Relaxed structures: WMoS4

The amount of Ga in a sheet of WMoS4 was varied, by putting it in place of one W atom in cells of 36 and 24 atoms. In each cell the atoms and the in-plane lattice relaxed.

Ga substituting for W in a sheet of WMoS4, 16.7% Ga, spin-polarized, relaxed in PBEsol (GPAW):
36
Lattice="9.5075 5.501 0 -9.5075 5.501 0 0 0 16.1393" pbc="T T F"
S 0 1.738 6.532
S -3.135 1.858 6.523
S 3.135 1.858 6.523
S -4.789 4.612 6.503
S -1.66 4.636 6.527
S 1.66 4.636 6.527
S 4.789 4.612 6.503
S 0 7.299 6.523
S -3.213 7.359 6.501
S 3.213 7.359 6.501
S -1.584 10.034 6.502
S 1.584 10.034 6.502
W -6.333 3.663 8.07
W -3.245 3.689 8.07
Ga 0 3.675 8.07
W 3.245 3.689 8.07
W 6.333 3.663 8.07
Mo -7.914 6.337 8.07
Mo 7.914 6.337 8.07
Mo -4.779 6.439 8.07
Mo 4.779 6.439 8.07
Mo -1.651 6.48 8.07
Mo 1.651 6.48 8.07
W 0 9.134 8.07
S 0 1.738 9.607
S -3.135 1.858 9.616
S 3.135 1.858 9.616
S -4.789 4.612 9.637
S -1.66 4.636 9.613
S 1.66 4.636 9.613
S 4.789 4.612 9.637
S 0 7.299 9.617
S -3.213 7.359 9.639
S 3.213 7.359 9.639
S -1.584 10.034 9.638
S 1.584 10.034 9.638

Ga substituting for W in a sheet of WMoS4, 25% Ga, spin-polarized, relaxed in PBEsol (GPAW):
24
Lattice="6.3507 5.537 0 -6.3507 5.537 0 0 0 16.1393" pbc="T T F"
S 0 1.763 6.53
S -4.79 4.577 6.494
S 4.79 4.577 6.494
S -1.654 4.683 6.533
S 1.654 4.683 6.533
S 0 7.348 6.524
S -3.239 7.419 6.514
S 3.239 7.419 6.514
W -3.235 3.706 8.07
Ga 0 3.689 8.07
W 3.235 3.706 8.07
Mo -4.76 6.385 8.07
Mo 4.76 6.385 8.07
Mo -1.66 6.543 8.07
Mo 1.66 6.543 8.07
W 0 9.192 8.07
S 0 1.763 9.609
S -4.79 4.577 9.645
S 4.79 4.577 9.645
S -1.654 4.683 9.606
S 1.654 4.683 9.606
S 0 7.348 9.615
S -3.239 7.419 9.626
S 3.239 7.419 9.626
